Relaxed structures: Ni3Ga

Films of Ni3Ga with (111) faces were cut to different thicknesses. Each has the bulk's composition, and bare surfaces. The in-plane lattice was held at the bulk's, and all atoms relaxed.

The (111) surface of Ni3Ga (Pm-3m), 4.1 Å film, spin-polarized, relaxed in PBE (VASP):
8
Lattice="5.0697 0 0 -2.5349 4.3905 0 0 0 15.0696" pbc="T T F"
Ga 2.535 1.463 6.346
Ni 0 1.482 6.573
Ni -1.252 3.65 6.573
Ni 1.252 3.65 6.573
Ni 1.283 0.741 8.496
Ni 3.787 0.741 8.496
Ni 2.535 2.909 8.496
Ga 0 2.927 8.724

The (111) surface of Ni3Ga (Pm-3m), 6.2 Å film, spin-polarized, relaxed in PBE (VASP):
12
Lattice="5.0697 0 0 -2.5349 4.3905 0 0 0 17.1392" pbc="T T F"
Ga 2.535 1.463 6.418
Ni 0 1.455 6.565
Ni -1.275 3.663 6.565
Ni 1.275 3.663 6.565
Ni 1.267 0.732 8.57
Ni 3.802 0.732 8.57
Ga 0 2.927 8.57
Ni 2.535 2.927 8.57
Ni 2.535 0.009 10.574
Ni 1.275 2.191 10.574
Ni 3.795 2.191 10.574
Ga 0 0 10.721

The (111) surface of Ni3Ga (Pm-3m), 8.3 Å film, spin-polarized, relaxed in PBE (VASP):
16
Lattice="5.0697 0 0 -2.5349 4.3905 0 0 0 19.2088" pbc="T T F"
Ga 2.535 1.463 6.402
Ni 0 1.458 6.571
Ni -1.272 3.662 6.571
Ni 1.272 3.662 6.571
Ni 1.279 0.739 8.571
Ni 3.791 0.739 8.571
Ga 0 2.927 8.601
Ni 2.535 2.913 8.571
Ga 0 0 10.607
Ni 2.535 0.014 10.637
Ni 1.279 2.188 10.637
Ni 3.791 2.188 10.637
Ni 0 1.469 12.638
Ni -1.263 3.656 12.638
Ni 1.263 3.656 12.638
Ga 2.535 1.463 12.807
